Crystal record: Ca2CdCuGa6 (C222)

This crystal was built from CaZnGa3 (I-4m2) by replacing Zn by Cd, then replacing 50% of the Cd by Cu in an ordered pattern.

How was it computed?
The geometry is from r2SCAN (our DFT code, 500 eV cutoff) under symmetry constraints. Values from the hybrid HSE06 (our DFT code) and the machine-learned potential PET-MAD-S 1.6 follow a separate relaxation.

Computing times, on virtual CPUs of a shared AMD EPYC server
Method | k-points | One run
r2SCAN (our DFT code) | 5×5×5 | 64 s on 1 CPU
SCAN (VASP) | 5×5×5 | not given
HISS (our DFT code) | 5×5×5 | 94 s on 4 CPUs
HSE06 (our DFT code) | 5×5×5 | 90 s on 4 CPUs
PET-MAD-S 1.6 | n/a | under 1 s on 1 CPU
One run is the wall time to compute the 10-atom cell from scratch, at fixed geometry with those k-points, plus any analysis of its bands, orbitals and charges, which differs between methods.

HSE06 tends to make a metal's bands too wide and its moments too large, so a GGA is often nearer to measurement. The density of states is a broadened average over interpolated bands, and can be 20% or more from the value at the Fermi level itself.

Where are the atoms?
data_Ca2CdCuGa6
_symmetry_space_group_name_H-M 'C222'
_symmetry_Int_Tables_number 21
_cell_length_a 5.959
_cell_length_b 11.001
_cell_length_c 5.943
_cell_angle_alpha 90
_cell_angle_beta 90
_cell_angle_gamma 90
loop_
_atom_site_label
_atom_site_fract_x
_atom_site_fract_y
_atom_site_fract_z
Ca1 0.25 0.25 0.7449
Cu1 0 0 0
Cd1 0 0.5 0.5
Ga1 0 0.5 0
Ga2 0 0 0.5
Ga3 0.234 0.1378 0.2318

What is known of its stability?
At 0 K, r2SCAN finds no imaginary vibration at the zone centre, though PET-MAD-S 1.6 finds a vibration that is very soft or unstable. Its r2SCAN energy of mixing from CaCdGa3 and CaCuGa3 in the I-4m2 structure is −7 meV/atom.

What does the calculation predict?
Property | r2SCAN | HSE06 | PET-MAD-S 1.6
Formation energy (eV/atom) | −0.407 | −0.375 | −0.401
Volume per atom (Å³) | 19.48 | 19.94 | 19.47
Bulk modulus (GPa) | n/a | 61 | n/a
Density of states within 0.4 eV of E_F (states/eV per atom) | 0.26 | 0.22 | n/a

It has no band gap in r2SCAN. It has none in HISS or HSE06 either.